Relaxed structures: LuBiO4

In LuBiO4, one O atom in 16 (3-fold site) was replaced by N or S. All runs used one cell of 24 atoms, in which the atoms and the lattice relaxed.

LuBiO4 (C2/c), relaxed in HSE06:
{"group": "C2/c", "cell": {"a": 7.174, "b": 11.009, "c": 5.184, "beta": 131.87}, "sites": [["Bi", "4e", 0, 0.3938, 0.75], ["Lu", "4e", 0, 0.1346, 0.25], ["O", "8f", 0.1795, 0.283, 0.6703], ["O", "8f", 0.25, 0.0287, 0.7679]]}

LuBiO4 (C2/c), relaxed in HSE12:
{"group": "C2/c", "cell": {"a": 7.192, "b": 10.985, "c": 5.175, "beta": 132.31}, "sites": [["Bi", "4e", 0, 0.3914, 0.75], ["Lu", "4e", 0, 0.1333, 0.25], ["O", "8f", 0.181, 0.2831, 0.6721], ["O", "8f", 0.2492, 0.0289, 0.7733]]}

N substituting for O (3-fold site) in LuBiO4 (C2/c), 1 in 16, spin-polarized, relaxed in HSE06:
24
Lattice="-0.1381 -5.5511 -3.8852 -0.1041 5.5108 -3.8303 7.2229 0.0223 0.0112" pbc="T T T"
O 4.376 -0.359 -6.812
O 0.634 -0.326 -6.66
Bi 2.493 1.124 -6.732
N 2.334 -2.41 -5.179
O 5.954 3.126 -5.132
O 2.687 0.326 -4.883
Lu 4.392 -1.471 -4.789
Bi 0.696 -1.216 -4.779
Lu 0.756 4.034 -4.786
O 6.121 0.301 -4.725
O 6.349 -2.424 -4.516
O 2.781 3.141 -4.469
O 4.158 -3.152 -3.217
O 0.586 2.37 -3.232
Lu 6.215 -4.038 -2.91
O 0.858 -0.306 -2.943
Bi 6.24 1.194 -2.864
Lu 2.629 1.43 -2.916
O 4.356 -0.328 -2.8
O 1.051 -3.106 -2.672
O 4.657 2.396 -2.597
O 6.35 0.329 -1.009
Bi 4.482 -1.188 -0.943
O 2.613 0.334 -0.886

N substituting for O (3-fold site) in LuBiO4 (C2/c), 1 in 16, spin-polarized, relaxed in PBEsol:
24
Lattice="-0.131 -5.4991 -3.9007 -0.0996 5.4609 -3.8479 7.1934 0.0205 0.0015" pbc="T T T"
O 4.348 -0.324 -6.804
Bi 2.49 1.117 -6.764
O 0.658 -0.301 -6.739
N 2.372 -2.446 -5.17
O 5.96 3.045 -5.144
O 2.649 0.293 -4.87
Lu 4.385 -1.453 -4.821
Bi 0.719 -1.218 -4.802
O 6.122 0.277 -4.8
Lu 0.754 4.009 -4.81
O 6.309 -2.454 -4.565
O 2.745 3.068 -4.513
O 4.169 -3.072 -3.211
O 0.614 2.402 -3.22
Lu 6.195 -4.011 -2.932
O 0.844 -0.278 -2.917
O 4.366 -0.298 -2.863
Bi 6.212 1.187 -2.889
Lu 2.617 1.418 -2.931
O 1.024 -3.03 -2.697
O 4.605 2.429 -2.629
Bi 4.467 -1.178 -0.954
O 6.299 0.296 -0.982
O 2.629 0.31 -0.938

N substituting for O (3-fold site) in LuBiO4 (C2/c), 1 in 16, spin-polarized, relaxed in r2SCAN:
24
Lattice="-0.1352 -5.5317 -3.9095 -0.1022 5.4917 -3.8545 7.2064 0.0216 0.0074" pbc="T T T"
O 4.352 -0.346 -6.824
Bi 2.491 1.113 -6.772
O 0.652 -0.319 -6.736
N 2.352 -2.423 -5.211
O 5.953 3.09 -5.164
O 2.658 0.312 -4.886
Lu 4.388 -1.466 -4.822
Bi 0.705 -1.209 -4.809
O 6.126 0.291 -4.789
Lu 0.754 4.022 -4.817
O 6.329 -2.443 -4.555
O 2.763 3.109 -4.505
O 4.162 -3.118 -3.233
O 0.598 2.385 -3.249
Lu 6.203 -4.028 -2.931
O 0.845 -0.295 -2.932
O 4.367 -0.315 -2.851
Bi 6.223 1.185 -2.885
Lu 2.622 1.426 -2.936
O 1.038 -3.073 -2.691
O 4.63 2.415 -2.617
Bi 4.473 -1.175 -0.951
O 6.315 0.313 -0.988
O 2.628 0.328 -0.923

N substituting for O (3-fold site) in LuBiO4 (C2/c), 1 in 16, spin-polarized, relaxed in HSE12:
24
Lattice="-0.1296 -5.5375 -3.8528 -0.0991 5.4992 -3.801 7.2369 0.0199 -0.0019" pbc="T T T"
O 4.419 -0.358 -6.785
Bi 2.509 1.142 -6.683
O 0.627 -0.323 -6.585
N 2.349 -2.397 -5.141
O 5.979 3.12 -5.101
O 2.728 0.33 -4.865
Lu 4.408 -1.456 -4.759
Bi 0.703 -1.235 -4.74
O 6.12 0.3 -4.678
Lu 0.768 4.04 -4.749
O 6.366 -2.419 -4.498
O 2.79 3.133 -4.444
O 4.176 -3.147 -3.194
O 0.595 2.365 -3.205
Lu 6.232 -4.044 -2.896
O 0.884 -0.304 -2.941
Bi 6.259 1.21 -2.854
Lu 2.638 1.415 -2.893
O 4.347 -0.332 -2.764
O 1.057 -3.099 -2.659
O 4.67 2.389 -2.597
O 6.388 0.33 -1.031
Bi 4.494 -1.214 -0.943
O 2.592 0.332 -0.865

S substituting for O (3-fold site) in LuBiO4 (C2/c), 1 in 16, relaxed in HSE06:
24
Lattice="0.0113 -5.6837 -3.8265 -0.1926 5.5784 -3.6822 7.5911 -0.1299 -0.0547" pbc="T T T"
O 4.959 -0.597 -6.623
O 0.372 -0.476 -6.607
S 2.502 -2.604 -4.977
O 2.672 0.251 -4.965
Lu 4.896 -1.6 -4.677
Bi 0.683 -1.019 -4.696
O 6.223 3.026 -4.711
O 6.828 -2.621 -4.625
O 2.976 3.001 -4.557
Lu 0.883 3.999 -4.614
O 6.486 0.171 -4.506
O 4.686 -3.386 -3.169
O 0.755 2.254 -3.189
Lu 6.651 -4.391 -3.023
Bi 2.829 -4.144 -2.925
Lu 2.791 1.136 -2.938
Bi 6.497 1.514 -2.888
O 1.165 -0.462 -2.827
O 4.362 -0.55 -2.812
O 1.023 -3.344 -2.432
O 4.707 2.268 -2.449
O 6.549 0.277 -1.25
Bi 4.765 -1.264 -0.941
O 2.849 0.161 -0.677

S substituting for O (3-fold site) in LuBiO4 (C2/c), 1 in 16, relaxed in PBEsol:
24
Lattice="0.0037 -5.6367 -3.8166 -0.1799 5.5474 -3.6956 7.5914 -0.115 -0.0597" pbc="T T T"
O 4.968 -0.541 -6.588
O 0.384 -0.438 -6.647
S 2.53 -2.6 -4.984
O 2.694 0.213 -4.953
O 6.809 -2.636 -4.678
Lu 4.897 -1.559 -4.68
Bi 0.683 -1.002 -4.702
O 6.253 2.997 -4.709
O 2.957 2.936 -4.613
Lu 0.881 3.994 -4.627
O 6.488 0.175 -4.528
O 4.728 -3.308 -3.174
O 0.807 2.264 -3.198
Lu 6.647 -4.342 -3.004
Bi 2.838 -4.077 -2.879
O 4.351 -0.504 -2.856
Lu 2.789 1.125 -2.949
Bi 6.5 1.559 -2.87
O 1.174 -0.437 -2.795
O 0.976 -3.279 -2.433
O 4.647 2.303 -2.433
O 6.547 0.249 -1.229
Bi 4.748 -1.224 -0.943
O 2.868 0.134 -0.696

S substituting for O (3-fold site) in LuBiO4 (C2/c), 1 in 16, relaxed in r2SCAN:
24
Lattice="0.0142 -5.6607 -3.8146 -0.19 5.5768 -3.7018 7.6165 -0.1291 -0.0605" pbc="T T T"
O 4.986 -0.566 -6.601
O 0.366 -0.459 -6.638
S 2.521 -2.592 -4.972
O 2.679 0.247 -4.96
O 6.849 -2.631 -4.67
Lu 4.917 -1.583 -4.68
Bi 0.685 -0.988 -4.702
O 6.263 3.022 -4.724
O 2.979 2.971 -4.615
Lu 0.888 4.006 -4.632
O 6.509 0.174 -4.518
O 4.743 -3.354 -3.179
O 0.794 2.253 -3.22
Lu 6.678 -4.375 -3.006
Bi 2.856 -4.092 -2.885
Lu 2.803 1.13 -2.937
Bi 6.527 1.558 -2.883
O 1.179 -0.452 -2.801
O 4.356 -0.535 -2.846
O 4.692 2.283 -2.458
O 0.998 -3.32 -2.426
O 6.558 0.265 -1.246
Bi 4.775 -1.238 -0.945
O 2.876 0.141 -0.678

S substituting for O (3-fold site) in LuBiO4 (C2/c), 1 in 16, relaxed in HSE12:
24
Lattice="0.0094 -5.6742 -3.8244 -0.1897 5.5628 -3.671 7.5673 -0.1268 -0.0552" pbc="T T T"
O 4.94 -0.601 -6.625
O 0.371 -0.478 -6.583
S 2.488 -2.6 -4.973
O 2.676 0.248 -4.959
Lu 4.875 -1.594 -4.674
Bi 0.681 -1.027 -4.686
O 6.202 3.017 -4.711
O 6.806 -2.608 -4.602
Lu 0.88 3.991 -4.604
O 6.463 0.171 -4.499
O 2.973 2.999 -4.532
O 4.655 -3.381 -3.163
O 0.745 2.248 -3.182
Lu 6.627 -4.374 -3.02
Bi 2.814 -4.15 -2.932
Lu 2.784 1.139 -2.937
Bi 6.481 1.494 -2.884
O 1.156 -0.458 -2.833
O 4.359 -0.55 -2.796
O 1.029 -3.339 -2.429
O 4.707 2.261 -2.444
O 6.543 0.278 -1.249
Bi 4.754 -1.272 -0.941
O 2.826 0.163 -0.678
